Relaxed structures: Sc2AlN3

Films of Sc2AlN3 with (001) faces were cut to different thicknesses. Each has the bulk's composition, and bare surfaces. Indices refer to the conventional cell of the ordered crystal (Immm). On the cubic axes of the simpler crystal in which Sc and Al aren't told apart, (001) is of the type {110}. The in-plane lattice was held at the bulk's, and all atoms relaxed.

The (001) surface of Sc2AlN3 (Immm), 4.6 Å film, relaxed in PBEsol (GPAW):
6
Lattice="4.4112 0 0 0 3.0598 0 0 0 16.049" pbc="T T F"
Sc 0 0 6.576
N 2.206 0 6.645
N 0 1.53 8.024
Al 2.206 1.53 8.024
N 2.206 0 9.404
Sc 0 0 9.473

The (001) surface of Sc2AlN3 (Immm), 9.2 Å film, relaxed in PBEsol (GPAW):
12
Lattice="4.4112 0 0 0 3.0598 0 0 0 20.6276" pbc="T T F"
Sc 0 0 6.614
N 2.206 0 6.68
Al 2.206 1.53 7.906
N 0 1.53 7.972
N 2.206 0 9.515
Sc 0 0 9.607
Sc 2.206 1.53 11.02
N 0 1.53 11.113
Al 0 0 12.721
N 2.206 0 12.655
N 0 1.53 13.947
Sc 2.206 1.53 14.014

The (001) surface of Sc2AlN3 (Immm), 18.3 Å film, relaxed in PBEsol (GPAW):
24
Lattice="4.4112 0 0 0 3.0598 0 0 0 29.785" pbc="T T F"
Sc 0 0 6.61
N 2.206 0 6.679
Al 2.206 1.53 7.921
N 0 1.53 7.979
N 2.206 0 9.502
Sc 0 0 9.594
Sc 2.206 1.53 11.061
N 0 1.53 11.15
Al 0 0 12.618
N 2.206 0 12.615
N 0 1.53 14.021
Sc 2.206 1.53 14.117
Sc 0 0 15.668
N 2.206 0 15.764
N 0 1.53 17.17
Al 2.206 1.53 17.167
N 2.206 0 18.635
Sc 0 0 18.724
Sc 2.206 1.53 20.191
N 0 1.53 20.283
N 2.206 0 21.806
Al 0 0 21.864
N 0 1.53 23.106
Sc 2.206 1.53 23.175
